Relaxed structures: ZrAgGe

A uniaxial stress strained ZrAgGe along [110]. Positive strain is tensile. Indices refer to the conventional cell of the ordered crystal (I4/mmm). The atoms and the rest of the lattice relaxed, so that the only stress is the imposed one.

ZrAgGe (I4/mmm), -0.5% uniaxial strain along [110], relaxed in PBEsol (GPAW):
{"group": "Fmmm", "cell": {"a": 5.453, "b": 5.482, "c": 14.322}, "sites": [["Ag", "8e", 0.25, 0.25, 0], ["Ge", "8i", 0, 0, 0.138], ["Zr", "8i", 0, 0, 0.3274]]}

ZrAgGe (I4/mmm), +0.5% uniaxial strain along [110], relaxed in PBEsol (GPAW):
{"group": "Fmmm", "cell": {"a": 5.479, "b": 5.508, "c": 14.28}, "sites": [["Ag", "8e", 0.25, 0.25, 0], ["Ge", "8i", 0, 0, 0.1379], ["Zr", "8i", 0, 0, 0.3277]]}

ZrAgGe (I4/mmm), +1% uniaxial strain along [110], relaxed in PBEsol (GPAW):
{"group": "Fmmm", "cell": {"a": 5.477, "b": 5.536, "c": 14.26}, "sites": [["Ag", "8e", 0.25, 0.25, 0], ["Ge", "8i", 0, 0, 0.1379], ["Zr", "8i", 0, 0, 0.3279]]}

ZrAgGe (I4/mmm), +1% uniaxial strain along [110], other dimensions held, relaxed in PBEsol (GPAW):
{"group": "Fmmm", "cell": {"a": 5.481, "b": 5.536, "c": 14.301}, "sites": [["Ag", "8e", 0.25, 0.25, 0], ["Ge", "8i", 0, 0, 0.138], ["Zr", "8i", 0, 0, 0.3278]]}
